Eu3PtPd6B2 (R-3m)

The starting structure is that of Eu3Pt7B2 (R-3m), with the Pt on one of its sites replaced by Pd.

VASP relaxed the atoms and the lattice in PBE+U, with PBE PAW potentials (B, Pd, Eu, Pt), a 520 eV cutoff, Gaussian smearing of 0.1 eV, U = 6 eV on Eu f and 6×6×6 k-points along the computed cell's own vectors. The spins are collinear and spin–orbit coupling is left out, so no moment has an orbital part. An atom's moment is the part within a sphere round it, so the atoms' moments needn't add up to the cell's. In a test, a search of spin orders like the one below ended with antiparallel spins for three in four known antiferromagnets, and with parallel ones for seven in eight ferromagnets.

Computing times, on virtual CPUs of a shared server
Method | k-points | Work | Runs | Total CPU time
PBE+U (VASP) | 6×6×6 | 1 cell of 12 atoms, relaxed | 6 | 52 h
A total includes any relaxation, mostly from another method's geometry, and further runs for band edges, spin states, other properties or references, whose cells and meshes can differ.

The PBE+U formation energy is against the pure elements, each relaxed by the same method, and has no fitted corrections. In a test on known compounds, such values lay typically 0.05 eV per atom from measured enthalpies, and over 0.18 in one case of ten. It doesn't show whether the crystal is stable against other compounds.

The crystal is trigonal (R-3m). Its 12-atom cell in fractional coordinates:
a, b, c = 5.613, 5.613, 8.411 Å; α, β, γ = 109.49°, 90°, 120°
B 0.669 0.3381 0.0071
B 0.331 0.6619 0.9929
Pd 0.9332 0.3719 0.8105
Pd 0.4387 0.3719 0.8105
Pd 0.4387 0.8774 0.8105
Pd 0.0668 0.6281 0.1895
Pd 0.5613 0.6281 0.1895
Pd 0.5613 0.1226 0.1895
Eu 0.8549 0.7098 0.5647
Eu 0.1451 0.2902 0.4353
Eu 0 0 0
Pt 0.5 0 0.5

Spin moments in μB, in the same order of atoms:
PBE+U: 0.00 0.00 −0.02 −0.02 −0.02 −0.02 −0.02 −0.02 6.75 6.75 6.73 −0.07

Property | Method and value
Net spin moment of the 12-atom cell | PBE+U gives 21.18 μB
Formation energy | PBE+U gives −0.634 eV/atom
Volume | PBE+U gives 17.64 Å³ per atom

In PBE+U the state given has parallel spins, and no gap or one of under 0.1 eV. Its spins started with sizes of 7 μB on Eu. The crystal was first relaxed from a start with parallel spins, and two other patterns of signs were then tried at that geometry. The first state is the one given. The nearest other had antiparallel spins that cancel, and lay 4 meV per atom of Eu above it. So small a difference leaves the true order open. The relaxation kept the symmetry of the atoms and their starting spins. Any distortions of under 0.02 Å were then averaged out.